Relaxed structures: ZrTaC2

Shear strain was applied to ZrTaC2 between [1-100] and [0001]. The strain is the decrease of the right angle between them, in hundredths of a radian. Indices refer to the conventional cell of the ordered crystal (R-3m). On the cubic axes of the simpler crystal in which Zr and Ta aren't told apart, [0001] is of the type <111> and [1-100] is of the type <211>. Only the atoms relaxed in the strained cells.

ZrTaC2 (R-3m), relaxed in LDA (VASP):
{"group": "R-3m", "cell": {"a": 3.196, "c": 15.745}, "sites": [["C", "6c", 0, 0, 0.2545], ["Ta", "3a", 0, 0, 0], ["Zr", "3b", 0, 0, 0.5]]}

ZrTaC2 (R-3m), relaxed in revTPSS (VASP):
{"group": "R-3m", "cell": {"a": 3.222, "c": 15.876}, "sites": [["C", "6c", 0, 0, 0.2546], ["Ta", "3a", 0, 0, 0], ["Zr", "3b", 0, 0, 0.5]]}

ZrTaC2 (R-3m), +1.5% shear strain between [1-100] and [0001], relaxed in LDA (VASP):
{"group": "C2/m", "cell": {"a": 5.535, "b": 3.196, "c": 5.537, "beta": 108.6}, "sites": [["C", "4i", 0.2452, 0.5, 0.2364], ["Ta", "2a", 0, 0, 0], ["Zr", "2d", 0, 0.5, 0.5]]}

ZrTaC2 (R-3m), +1.5% shear strain between [1-100] and [0001], relaxed in revTPSS (VASP):
{"group": "C2/m", "cell": {"a": 5.578, "b": 3.22, "c": 5.585, "beta": 108.59}, "sites": [["C", "4i", 0.2453, 0.5, 0.2363], ["Ta", "2a", 0, 0, 0], ["Zr", "2d", 0, 0.5, 0.5]]}

ZrTaC2 (R-3m), +3% shear strain between [1-100] and [0001], relaxed in LDA (VASP):
{"group": "C2/m", "cell": {"a": 5.535, "b": 3.196, "c": 5.511, "beta": 107.83}, "sites": [["C", "4i", 0.245, 0.5, 0.2364], ["Ta", "2a", 0, 0, 0], ["Zr", "2d", 0, 0.5, 0.5]]}

ZrTaC2 (R-3m), +3% shear strain between [1-100] and [0001], relaxed in revTPSS (VASP):
{"group": "C2/m", "cell": {"a": 5.579, "b": 3.22, "c": 5.559, "beta": 107.82}, "sites": [["C", "4i", 0.2451, 0.5, 0.2363], ["Ta", "2a", 0, 0, 0], ["Zr", "2d", 0, 0.5, 0.5]]}

ZrTaC2 (R-3m), +4.5% shear strain between [1-100] and [0001], relaxed in LDA (VASP):
{"group": "C2/m", "cell": {"a": 5.536, "b": 3.196, "c": 5.486, "beta": 107.06}, "sites": [["C", "4i", 0.2448, 0.5, 0.2364], ["Ta", "2a", 0, 0, 0], ["Zr", "2d", 0, 0.5, 0.5]]}

ZrTaC2 (R-3m), +4.5% shear strain between [1-100] and [0001], relaxed in revTPSS (VASP):
{"group": "C2/m", "cell": {"a": 5.579, "b": 3.22, "c": 5.533, "beta": 107.04}, "sites": [["C", "4i", 0.2449, 0.5, 0.2363], ["Ta", "2a", 0, 0, 0], ["Zr", "2d", 0, 0.5, 0.5]]}
